LuSi2TaO8 (I-4m2)

LuSi2TaO8 was modelled from LaSi2TaO8 (I-4m2; itself made from HfSiO4 by substitution) by replacing La by Lu.

Method
Our DFT code relaxed the cell in PBEsol, with our DFT code's soft PAW datasets, plane waves to 420 eV, Gaussian smearing of 0.02 eV. That geometry also served for the hybrid PBE0@PBE (GPAW). A copy was also relaxed with the machine-learned potential MACE-MPA-0.

Computing times, on virtual CPUs of a shared Intel Xeon (Granite Rapids) server
Method | k-points | One run
PBEsol (our DFT code) | 6×6×6 | 69 s on 1 CPU
r2SCAN+D3(BJ)-ATM (our DFT code) | 6×6×6 | 40 s on 1 CPU
PBE0@PBE (GPAW) | 3×3×3 | not given
MACE-MPA-0 | n/a | under 1 s on 1 CPU
One run is the wall time to compute the 12-atom cell from scratch, at fixed geometry with those k-points, plus any analysis of its bands, orbitals and charges, which differs between methods.

In PBEsol, the valence edge lies off the points of symmetry and was only roughly located, which at times puts the hole mass 10% or more off.

Structure
data_LuSi2TaO8
_symmetry_space_group_name_H-M 'I-4m2'
_symmetry_Int_Tables_number 119
_cell_length_a 6.613
_cell_length_b 6.613
_cell_length_c 5.923
_cell_angle_alpha 90
_cell_angle_beta 90
_cell_angle_gamma 90
loop_
_atom_site_label
_atom_site_fract_x
_atom_site_fract_y
_atom_site_fract_z
O1 0 0.1943 0.3281
O2 0.324 0 0.0583
Si1 0.5 0 0.25
Si2 0 0 0.5
Lu1 0 0 0
Ta1 0 0.5 0.25

Properties
Property | Method and value
Band gap (eV) | PBEsol gives 3.56, PBE0@PBE gives 6.30
Formation energy (eV/atom) | PBEsol gives −3.038, MACE-MPA-0 gives −3.155
Volume per atom (Å³) | PBEsol gives 10.79, MACE-MPA-0 gives 11.07
Bulk modulus (GPa) | PBEsol gives 222, MACE-MPA-0 gives 208
Harmonic-mean electron mass (m_e) | PBEsol gives 1.813
Harmonic-mean hole mass (m_e) | PBEsol gives 5.45

In PBEsol the gap is indirect; the valence edge is mainly O p; the conduction edge is mainly Ta d. In VASP, PBEsol gives a harmonic-mean hole mass of 2.32 m_e. Local-orbital PBE in the program SIESTA disagrees on the harmonic-mean hole mass, giving 3.69 m_e.

Stability
At 0 K, PBEsol finds no imaginary vibration at the zone centre.